Relaxed structures: Y3Bi2S

Films of Y3Bi2S were cut with (10-10) or (11-20) faces. Each has the bulk's composition, and bare surfaces. Indices refer to the conventional cell of the ordered crystal (P-3m1). The in-plane lattice was held at the bulk's, and all atoms relaxed.

Y3Bi2S (P-3m1), relaxed in PBEsol:
{"group": "P-3m1", "cell": {"a": 4.21, "c": 10.45}, "sites": [["Bi", "2d", "1/3", "2/3", 0.82], ["S", "1b", 0, 0, 0.5], ["Y", "1a", 0, 0, 0], ["Y", "2d", "1/3", "2/3", 0.3617]]}

The (10-10) surface of Y3Bi2S (P-3m1), 14.6 Å film, relaxed in r2SCAN:
24
Lattice="4.2796 0 0 0 10.5338 0 0 0 26.3646" pbc="T T F"
Bi 0 7.968 6.195
Y 0 4.72 6.739
Y 2.14 10.015 7.416
S 2.14 5.367 8.136
Bi 0 1.845 8.288
Y 0 6.861 9.222
Y 2.14 3.601 10.146
Bi 2.14 8.797 10.185
Y 0 0.193 11.195
S 0 5.193 11.397
Y 2.14 6.739 12.597
Bi 2.14 1.82 12.674
Bi 0 8.714 13.691
Y 0 3.795 13.768
S 2.14 5.341 14.968
Y 2.14 10.341 15.17
Bi 0 1.737 16.179
Y 0 6.933 16.219
Y 2.14 3.673 17.143
Bi 2.14 8.689 18.077
S 0 5.167 18.229
Y 0 0.519 18.949
Y 2.14 5.813 19.626
Bi 2.14 2.566 20.17

The (10-10) surface of Y3Bi2S (P-3m1), 14.6 Å film, relaxed in PBEsol:
24
Lattice="4.2104 0 0 0 10.4505 0 0 0 26.3646" pbc="T T F"
Bi 0 7.879 6.292
Y 0 4.637 6.836
Y 2.105 9.954 7.512
S 2.105 5.345 8.198
Bi 0 1.837 8.367
Y 0 6.787 9.301
Y 2.105 3.623 10.239
Bi 2.105 8.734 10.245
Y 0 0.24 11.209
S 0 5.148 11.427
Y 2.105 6.65 12.593
Bi 2.105 1.802 12.728
Bi 0 8.648 13.637
Y 0 3.8 13.772
S 2.105 5.303 14.938
Y 2.105 10.21 15.156
Bi 0 1.716 16.12
Y 0 6.828 16.126
Y 2.105 3.663 17.063
Bi 2.105 8.613 17.998
S 0 5.105 18.166
Y 0 0.497 18.852
Y 2.105 5.813 19.529
Bi 2.105 2.571 20.072

The (11-20) surface of Y3Bi2S (P-3m1), 8.4 Å film, relaxed in r2SCAN:
24
Lattice="10.5338 0 0 0 7.4125 0 0 0 19.3132" pbc="T T F"
Bi 2.013 1.194 6.068
Bi 8.52 6.219 6.068
Y 0 3.706 6.491
S 5.267 3.706 6.709
Y 6.721 1.281 6.831
Y 3.813 6.132 6.831
Y 0 0 8.252
Y 3.715 2.411 8.549
Y 6.819 5.001 8.549
Bi 8.777 2.546 8.627
Bi 1.757 4.867 8.627
S 5.267 0 8.726
S 5.267 3.706 10.587
Bi 1.757 1.16 10.686
Bi 8.777 6.252 10.686
Y 6.819 1.295 10.764
Y 3.715 6.117 10.764
Y 0 3.706 11.061
Y 3.813 2.426 12.482
Y 6.721 4.987 12.482
S 5.267 0 12.604
Y 0 0 12.822
Bi 8.52 2.513 13.245
Bi 2.013 4.9 13.245

The (11-20) surface of Y3Bi2S (P-3m1), 8.4 Å film, relaxed in PBEsol:
24
Lattice="10.4505 0 0 0 7.2926 0 0 0 19.3132" pbc="T T F"
Bi 2.003 1.175 6.113
Bi 8.448 6.117 6.113
Y 0 3.646 6.513
S 5.225 3.646 6.73
Y 6.655 1.276 6.868
Y 3.795 6.017 6.868
Y 0 0 8.273
Y 3.71 2.367 8.583
Y 6.74 4.926 8.583
S 5.225 0 8.742
Bi 8.712 2.518 8.653
Bi 1.738 4.774 8.653
S 5.225 3.646 10.571
Bi 1.738 1.128 10.661
Y 6.74 1.28 10.73
Y 3.71 6.013 10.73
Bi 8.712 6.165 10.661
Y 0 3.646 11.04
Y 3.795 2.371 12.445
Y 6.655 4.922 12.445
S 5.225 0 12.583
Y 0 0 12.8
Bi 8.448 2.471 13.2
Bi 2.003 4.822 13.2
